Relaxed structures: Cs3ScF6

In Cs3ScF6, every Sc atom was replaced by Al, As, In or Lu. Each began in the structure of Cs3ScF6, and the atoms and the lattice relaxed within its symmetry.

Cs3ScF6 (Fm-3m), unstable to distortion according to a learned potential, relaxed in WC (GPAW):
{"group": "Fm-3m", "cell": {"a": 9.556}, "sites": [["Cs", "4a", 0, 0, 0], ["Cs", "8c", 0.25, 0.25, 0.25], ["F", "24e", 0, 0, 0.2895], ["Sc", "4b", 0, 0, 0.5]]}

Cs3ScF6 (Fm-3m), unstable to distortion according to a learned potential, relaxed in SCAN+rVV10 (VASP):
{"group": "Fm-3m", "cell": {"a": 9.546}, "sites": [["Cs", "4a", 0, 0, 0], ["Cs", "8c", 0.25, 0.25, 0.25], ["F", "24e", 0, 0, 0.2892], ["Sc", "4b", 0, 0, 0.5]]}

Cs3AlF6 (Fm-3m), relaxed in HSE06 (VASP):
{"group": "Fm-3m", "cell": {"a": 9.33}, "sites": [["Al", "4b", 0, 0, 0.5], ["Cs", "4a", 0, 0, 0], ["Cs", "8c", 0.25, 0.25, 0.25], ["F", "24e", 0, 0, 0.3043]]}

Cs3AlF6 (Fm-3m), relaxed in WC (GPAW):
{"group": "Fm-3m", "cell": {"a": 9.209}, "sites": [["Al", "4b", 0, 0, 0.5], ["Cs", "4a", 0, 0, 0], ["Cs", "8c", 0.25, 0.25, 0.25], ["F", "24e", 0, 0, 0.3011]]}

Cs3AlF6 (Fm-3m), relaxed in SCAN+rVV10 (VASP):
{"group": "Fm-3m", "cell": {"a": 9.178}, "sites": [["Al", "4b", 0, 0, 0.5], ["Cs", "4a", 0, 0, 0], ["Cs", "8c", 0.25, 0.25, 0.25], ["F", "24e", 0, 0, 0.3026]]}

Cs3AsF6 (Fm-3m), unstable to distortion according to a learned potential, relaxed in HSE06 (VASP):
{"group": "Fm-3m", "cell": {"a": 9.745}, "sites": [["As", "4b", 0, 0, 0.5], ["Cs", "4a", 0, 0, 0], ["Cs", "8c", 0.25, 0.25, 0.25], ["F", "24e", 0, 0, 0.2894]]}

Cs3AsF6 (Fm-3m), unstable to distortion according to a learned potential, relaxed in PBEsol (VASP):
{"group": "Fm-3m", "cell": {"a": 9.631}, "sites": [["As", "4b", 0, 0, 0.5], ["Cs", "4a", 0, 0, 0], ["Cs", "8c", 0.25, 0.25, 0.25], ["F", "24e", 0, 0, 0.2867]]}

Cs3AsF6 (Fm-3m), unstable to distortion according to a learned potential, relaxed in r2SCAN (VASP):
{"group": "Fm-3m", "cell": {"a": 9.68}, "sites": [["As", "4b", 0, 0, 0.5], ["Cs", "4a", 0, 0, 0], ["Cs", "8c", 0.25, 0.25, 0.25], ["F", "24e", 0, 0, 0.2879]]}

Cs3AsF6 (Fm-3m), unstable to distortion according to a learned potential, relaxed in WC (GPAW):
{"group": "Fm-3m", "cell": {"a": 9.627}, "sites": [["As", "4b", 0, 0, 0.5], ["Cs", "4a", 0, 0, 0], ["Cs", "8c", 0.25, 0.25, 0.25], ["F", "24e", 0, 0, 0.2866]]}

Cs3AsF6 (Fm-3m), unstable to distortion according to a learned potential, relaxed in SCAN+rVV10 (VASP):
{"group": "Fm-3m", "cell": {"a": 9.598}, "sites": [["As", "4b", 0, 0, 0.5], ["Cs", "4a", 0, 0, 0], ["Cs", "8c", 0.25, 0.25, 0.25], ["F", "24e", 0, 0, 0.2867]]}

Cs3InF6 (Fm-3m), unstable to distortion according to a learned potential, relaxed in HSE06 (VASP):
{"group": "Fm-3m", "cell": {"a": 9.8}, "sites": [["Cs", "4a", 0, 0, 0], ["Cs", "8c", 0.25, 0.25, 0.25], ["F", "24e", 0, 0, 0.2872], ["In", "4b", 0, 0, 0.5]]}

Cs3InF6 (Fm-3m), unstable to distortion according to a learned potential, relaxed in PBEsol (VASP):
{"group": "Fm-3m", "cell": {"a": 9.68}, "sites": [["Cs", "4a", 0, 0, 0], ["Cs", "8c", 0.25, 0.25, 0.25], ["F", "24e", 0, 0, 0.2846], ["In", "4b", 0, 0, 0.5]]}

Cs3InF6 (Fm-3m), unstable to distortion according to a learned potential, relaxed in r2SCAN (VASP):
{"group": "Fm-3m", "cell": {"a": 9.73}, "sites": [["Cs", "4a", 0, 0, 0], ["Cs", "8c", 0.25, 0.25, 0.25], ["F", "24e", 0, 0, 0.286], ["In", "4b", 0, 0, 0.5]]}

Cs3InF6 (Fm-3m), unstable to distortion according to a learned potential, relaxed in WC (GPAW):
{"group": "Fm-3m", "cell": {"a": 9.668}, "sites": [["Cs", "4a", 0, 0, 0], ["Cs", "8c", 0.25, 0.25, 0.25], ["F", "24e", 0, 0, 0.2849], ["In", "4b", 0, 0, 0.5]]}

Cs3InF6 (Fm-3m), unstable to distortion according to a learned potential, relaxed in SCAN+rVV10 (VASP):
{"group": "Fm-3m", "cell": {"a": 9.64}, "sites": [["Cs", "4a", 0, 0, 0], ["Cs", "8c", 0.25, 0.25, 0.25], ["F", "24e", 0, 0, 0.285], ["In", "4b", 0, 0, 0.5]]}

Cs3LuF6 (Fm-3m), unstable to distortion according to a learned potential, relaxed in PBEsol (VASP):
{"group": "Fm-3m", "cell": {"a": 9.795}, "sites": [["Cs", "4a", 0, 0, 0], ["Cs", "8c", 0.25, 0.25, 0.25], ["F", "24e", 0, 0, 0.2828], ["Lu", "4b", 0, 0, 0.5]]}

Cs3LuF6 (Fm-3m), unstable to distortion according to a learned potential, relaxed in r2SCAN (VASP):
{"group": "Fm-3m", "cell": {"a": 9.855}, "sites": [["Cs", "4a", 0, 0, 0], ["Cs", "8c", 0.25, 0.25, 0.25], ["F", "24e", 0, 0, 0.2837], ["Lu", "4b", 0, 0, 0.5]]}

Cs3LuF6 (Fm-3m), unstable to distortion according to a learned potential, relaxed in WC (GPAW):
{"group": "Fm-3m", "cell": {"a": 9.785}, "sites": [["Cs", "4a", 0, 0, 0], ["Cs", "8c", 0.25, 0.25, 0.25], ["F", "24e", 0, 0, 0.2828], ["Lu", "4b", 0, 0, 0.5]]}

Cs3LuF6 (Fm-3m), unstable to distortion according to a learned potential, relaxed in SCAN+rVV10 (VASP):
{"group": "Fm-3m", "cell": {"a": 9.754}, "sites": [["Cs", "4a", 0, 0, 0], ["Cs", "8c", 0.25, 0.25, 0.25], ["F", "24e", 0, 0, 0.2829], ["Lu", "4b", 0, 0, 0.5]]}

Cs3LuF6 (Fm-3m), held on the lattice of Cs3ScF6, relaxed in HSE06 (VASP):
{"group": "Fm-3m", "cell": {"a": 9.703}, "sites": [["Cs", "4a", 0, 0, 0], ["Cs", "8c", 0.25, 0.25, 0.25], ["F", "24e", 0, 0, 0.2814], ["Lu", "4b", 0, 0, 0.5]]}

Cs3LuF6 (Fm-3m), held on the lattice of Cs3ScF6, relaxed in PBEsol (VASP):
{"group": "Fm-3m", "cell": {"a": 9.572}, "sites": [["Cs", "4a", 0, 0, 0], ["Cs", "8c", 0.25, 0.25, 0.25], ["F", "24e", 0, 0, 0.28], ["Lu", "4b", 0, 0, 0.5]]}

Cs3LuF6 (Fm-3m), held on the lattice of Cs3ScF6, relaxed in r2SCAN (VASP):
{"group": "Fm-3m", "cell": {"a": 9.636}, "sites": [["Cs", "4a", 0, 0, 0], ["Cs", "8c", 0.25, 0.25, 0.25], ["F", "24e", 0, 0, 0.2809], ["Lu", "4b", 0, 0, 0.5]]}

Cs3LuF6 (Fm-3m), held on the lattice of Cs3ScF6, relaxed in WC (GPAW):
{"group": "Fm-3m", "cell": {"a": 9.556}, "sites": [["Cs", "4a", 0, 0, 0], ["Cs", "8c", 0.25, 0.25, 0.25], ["F", "24e", 0, 0, 0.28], ["Lu", "4b", 0, 0, 0.5]]}

Cs3LuF6 (Fm-3m), held on the lattice of Cs3ScF6, relaxed in SCAN+rVV10 (VASP):
{"group": "Fm-3m", "cell": {"a": 9.546}, "sites": [["Cs", "4a", 0, 0, 0], ["Cs", "8c", 0.25, 0.25, 0.25], ["F", "24e", 0, 0, 0.2803], ["Lu", "4b", 0, 0, 0.5]]}
